Computed properties of CdMn2Br6 (P-31m)

The starting structure is a calculated one, made by putting other elements into a structure from the Materials Project or the Crystallography Open Database and relaxing it with the learned potential PET-OMat.

Method
r2SCAN+rVV10: meta-GGA DFT (our DFT code), gave the structure
HSE06: hybrid DFT (VASP), at the r2SCAN+rVV10 geometry
rVV10: plane-wave DFT (our DFT code), relaxed for itself

Computing times, on virtual CPUs of a shared AMD EPYC server
Method | k-points | One run
r2SCAN+rVV10 (our DFT code) | 4×4×4 | 36 s on 2 CPUs
r2SCAN+rVV10 (VASP) | 4×4×4 | not given
rVV10 (our DFT code) | 4×4×4 | 40 s on 1 CPU
LAK (VASP) | 4×4×4 | not given
HSE06 (VASP) | 3×3×2 | not given
HISS (our DFT code) | 3×3×3 | 69 s on 2 CPUs
PBEsol+DMFT (w2dynamics) | 6×6×6 | not given
One run is the wall time to compute the 9-atom cell from scratch, at fixed geometry with those k-points, plus any analysis of its bands, orbitals and charges, which differs between methods. Semilocal runs correct the energies, forces and stresses of HISS (our DFT code) for a coarse k-mesh, and a single run's time leaves them out. DMFT's k-points and times are for primitive cells, which can have fewer atoms, and one run covers its bands and all the iterations of its loop.

The formation energy's elemental references include the Br2 molecule and antiferromagnetic fcc Mn. Bulk CdMn2Br6 was computed with parallel spins. At its relaxed geometry under rVV10, the lower of two antiparallel starts ends within 15 meV per magnetic atom, so the true order is left open.

Structure
data_CdMn2Br6
_symmetry_space_group_name_H-M 'P-31m'
_symmetry_Int_Tables_number 162
_cell_length_a 6.733
_cell_length_b 6.733
_cell_length_c 6.259
_cell_angle_alpha 90
_cell_angle_beta 90
_cell_angle_gamma 120
loop_
_atom_site_label
_atom_site_fract_x
_atom_site_fract_y
_atom_site_fract_z
Mn1 0.3333 0.6667 0
Br1 0 0.3432 0.2445
Cd1 0 0 0

Mn has 6 Br at 2.69 Å; Cd has 6 Br at 2.77 Å.

Stability
At 0 K, rVV10 finds no imaginary vibration at the zone centre.

Properties
Property | Method and value
Band gap (eV) | r2SCAN+rVV10 gives 2.75, HSE06 gives 3.95, rVV10 gives 1.55
Formation energy (eV/atom) | r2SCAN+rVV10 gives −1.379, rVV10 gives −1.041
Spin moment per atom (μB) | r2SCAN+rVV10 gives 1.11, HSE06 gives 1.11, rVV10 gives 1.11
Volume per atom (Å³) | r2SCAN+rVV10 gives 27.30, rVV10 gives 27.73
Bulk modulus (GPa) | rVV10 gives 24
Shear modulus (GPa) | rVV10 gives 11

In r2SCAN+rVV10 the valence edge is mainly Br p and Mn d; the conduction edge is mainly Mn d. Dynamical mean-field theory (PBEsol+DMFT in w2dynamics; U = 6.8 eV and J = 0.76 eV on Mn d; a static U of 3 eV on Br p) describes the paramagnet at 600 K. Such results depend on U and J, and a gap is typically 0.6 eV off. The paramagnet is an insulator, whose states are 30% Mn d just below the gap and 0% just above. It has a gap of about 3.4 eV and unscreened d moments of up to 4.9 μB.